Relaxed structures: Ta2Co3

In Ta2Co3, a fraction x of the Ta atoms was replaced by W. Every composition used one cell of 10 atoms with 4 of these sites, and the atoms and the lattice relaxed.

Ta2Co3 (Fdd2), relaxed in PBEsol:
{"group": "Fdd2", "cell": {"a": 8.276, "b": 11.787, "c": 5.325}, "sites": [["Co", "8a", 0, 0, 0.1152], ["Co", "16b", 0.0549, 0.1076, 0.4737], ["Ta", "16b", 0.076, 0.2016, 0.9997]]}

Ta3WCo6 (P1), relaxed in PBEsol:
10
Lattice="0.0092 5.8779 2.6427 4.1279 0.0066 2.6425 4.1312 5.8802 0.0092" pbc="T T T"
Co 2.059 2.941 0.744
Ta 2.695 5.299 1.337
Ta 5.581 6.445 1.33
W 4.764 9.395 2.633
Ta 3.512 2.371 2.66
Co 4.592 4.619 2.777
Co 3.69 7.163 2.783
Co 5.727 7.594 4.095
Co 6.648 10.064 4.105
Co 4.139 5.872 4.677

TaW3Co6 (P1), relaxed in PBEsol:
10
Lattice="0.0011 5.8763 2.5771 4.0848 0.0013 2.5755 4.0918 5.8806 -0.0076" pbc="T T T"
Co 2.045 2.937 0.706
W 2.622 5.291 1.284
W 5.544 6.484 1.3
W 3.496 2.354 2.574
Ta 4.684 9.407 2.603
Co 4.534 4.642 2.683
Co 3.636 7.108 2.677
Co 5.696 7.542 3.979
Co 6.6 10.076 3.965
Co 4.078 5.891 4.602

W2Co3 (Fdd2), relaxed in r2SCAN:
{"group": "Fdd2", "cell": {"a": 8.168, "b": 11.757, "c": 5.129}, "sites": [["Co", "8a", 0, 0, 0.1083], ["Co", "16b", 0.0541, 0.106, 0.4798], ["W", "16b", 0.0693, 0.1989, 0.997]]}

W2Co3 (Fdd2), relaxed in PBEsol:
{"group": "Fdd2", "cell": {"a": 8.167, "b": 11.81, "c": 5.058}, "sites": [["Co", "8a", 0, 0, 0.1088], ["Co", "16b", 0.0548, 0.1074, 0.483], ["W", "16b", 0.0667, 0.1978, 0.9935]]}
